Monoclinic Ba5Mg from first principles

The starting structure is a calculated one, made by putting other elements into a structure from the Materials Project or the Crystallography Open Database and relaxing it with the learned potential PET-OMat.

Structure relaxed by r2SCAN in a DFT program. Relaxed separately: the hybrid HSE06, PBEsol and the machine-learned potential PET-OMat-S.

Computing times, on virtual CPUs of a shared AMD EPYC server
Method | k-points | One run
r2SCAN | 9×9×4 | 2.5 min on 1 CPU
PBEsol | 9×9×4 | 67 s on 1 CPU
r2SCAN+SOC | 9×9×4 | 73 s on 4 CPUs
HSE06 | 7×7×3 | 57 s on 6 CPUs
HISS | 7×7×3 | 55 s on 6 CPUs
PET-OMat-S | n/a | under 1 s on 1 CPU
One run is the wall time to compute the 6-atom cell from scratch, at fixed geometry with those k-points, plus any analysis of its bands, orbitals and charges, which differs between methods.

HSE06 tends to make a metal's bands too wide and its moments too large, so a GGA is often nearer to measurement. The density of states is a broadened average over interpolated bands, and can be 20% or more from the value at the Fermi level itself.

The crystal is monoclinic, C2/m (No. 12), with a = 15.356 Å, b = 4.496 Å, c = 10.955 Å, β = 113.2°. Its sites are Mg 2c (0, 0, 1/2); Ba 2a (0, 0, 0), 4i (0.3349, 0, 0.2172), 4i (0.6325, 0, 0.3668).

Property | r2SCAN | HSE06 | PBEsol | PET-OMat-S
Formation energy (eV/atom) | 0.016 | 0.009 | 0.000 | 0.005
Volume per atom (Å³) | 57.92 | 59.11 | 51.46 | 56.70
Bulk modulus (GPa) | 9 | 9 | 10 | 9
Density of states at E_F (states/eV per atom) | 1.46 | 1.31 | 1.51 | n/a
Shear modulus (GPa) | 6 | 7 | 7 | 6
Debye temperature from elasticity (K) | 112 | 118 | 118 | 112
Highest phonon at Γ (cm⁻¹) | n/a | 152 | 158 | 148

It has no band gap in r2SCAN, and the states at the Fermi level are mainly Ba d. It has none in HSE06 or HISS either.

At 0 K, PBEsol finds no imaginary vibration at the zone centre. In r2SCAN another structure, of space group P4/mmm, lies 10 meV/atom lower.